Computed properties of PbGe3 (I-42d)

PbGe3 was modelled from SnGe3 (I-42d; itself made from Ge by substitution) by replacing Sn by Pb.

How was it computed?
r2SCAN: meta-GGA DFT (our DFT code), gave the structure
HSE06: hybrid DFT (our DFT code), relaxed for itself
PBEsol: plane-wave DFT (our DFT code), relaxed for itself
PET-OMAD-S: machine-learned potential, relaxed for itself

Computing times, on virtual CPUs of a shared AMD EPYC server
Method | k-points | One run
r2SCAN (our DFT code) | 8×8×8 | 2.5 min on 1 CPU
PBEsol (our DFT code) | 8×8×8 | 69 s on 1 CPU
v2-sregTM (VASP) | 8×8×8 | not given
r2SCAN+rVV10+SOC (our DFT code) | 8×8×8 | 2.6 min on 2 CPUs
HSE06 (our DFT code) | 8×8×8 | 85 s on 16 CPUs
PET-OMAD-S | n/a | under 1 s on 1 CPU
One run is the wall time to compute the 8-atom cell from scratch, at fixed geometry with those k-points, plus any analysis of its bands, orbitals and charges, which differs between methods.

HSE06 tends to make a metal's bands too wide and its moments too large, so a GGA is often nearer to measurement. The density of states is a broadened average over interpolated bands, and can be 20% or more from the value at the Fermi level itself.

Where are the atoms?
data_PbGe3
_symmetry_space_group_name_H-M 'I-42d'
_symmetry_Int_Tables_number 122
_cell_length_a 6.021
_cell_length_b 6.021
_cell_length_c 11.906
_cell_angle_alpha 90
_cell_angle_beta 90
_cell_angle_gamma 90
loop_
_atom_site_label
_atom_site_fract_x
_atom_site_fract_y
_atom_site_fract_z
Ge1 0.2854 0.25 0.125
Ge2 0 0 0.5
Pb1 0 0 0

What does the calculation predict?
Formation energy (eV/atom): r2SCAN gives 0.137, HSE06 gives 0.157, PBEsol gives 0.161, PET-OMAD-S gives 0.154
Volume per atom (Å³): r2SCAN gives 26.97, HSE06 gives 26.93, PBEsol gives 26.84, PET-OMAD-S gives 26.93
Bulk modulus (GPa): HSE06 gives 55, PBEsol gives 52, PET-OMAD-S gives 49
Density of states at E_F (states/eV per atom): r2SCAN gives 0.05, HSE06 gives 0.02, PBEsol gives 0.09
Shear modulus (GPa): HSE06 gives 38, PBEsol gives 29, PET-OMAD-S gives 23
Debye temperature from elasticity (K): HSE06 gives 264, PBEsol gives 232, PET-OMAD-S gives 209

It has no band gap in r2SCAN, and the states at the Fermi level are mainly Ge p. It has none in HSE06 either.

What is known of its stability?
At 0 K, r2SCAN finds no imaginary vibration at the zone centre. In r2SCAN it is unstable against its elements.